Crystal record: GeSb2S4 (R-3m)

This crystal was built from GeSb2Se4 (R-3m; itself made from GeSb2Te4 by substitution) by replacing Se by S.

Structure relaxed by rVV10 in our DFT code.

Computing times, on virtual CPUs of a shared Intel Xeon (Granite Rapids) server
Method | k-points | One run
rVV10 (our DFT code) | 11×11×11 | 3.2 min on 1 CPU
r2SCAN (our DFT code) | 11×11×11 | 2 min on 1 CPU
One run is the wall time to compute the 7-atom cell from scratch, at fixed geometry with those k-points, plus any analysis of its bands, orbitals and charges, which differs between methods.

The cell's proportions changed by 24% as it relaxed. A machine-learned potential finds that this structure, once disturbed, distorts and gains at least 20 meV per atom. The density of states is a broadened average over interpolated bands, and can be 20% or more from the value at the Fermi level itself. The formation energy's elemental references include the S8 molecule. The geometry comes from the rVV10 functional, which tends to make lattice constants too large, by up to about 3%.

Formation energy (eV/atom): rVV10 gives −0.124
Volume per atom (Å³): rVV10 gives 23.35
Density of states at E_F (states/eV per atom): rVV10 gives 0.43

It has no band gap in rVV10, and the states at the Fermi level are mainly S p and Sb p. Local-orbital LDA in the program CP2K disagrees on the volume per atom, giving 20.95 Å³.

data_GeSb2S4
_symmetry_space_group_name_H-M 'R-3m'
_symmetry_Int_Tables_number 166
_cell_length_a 3.553
_cell_length_b 3.553
_cell_length_c 44.869
_cell_angle_alpha 90
_cell_angle_beta 90
_cell_angle_gamma 120
loop_
_atom_site_label
_atom_site_fract_x
_atom_site_fract_y
_atom_site_fract_z
Ge1 0 0 0
S1 0 0 0.4257
S2 0 0 0.3021
Sb1 0 0 0.1299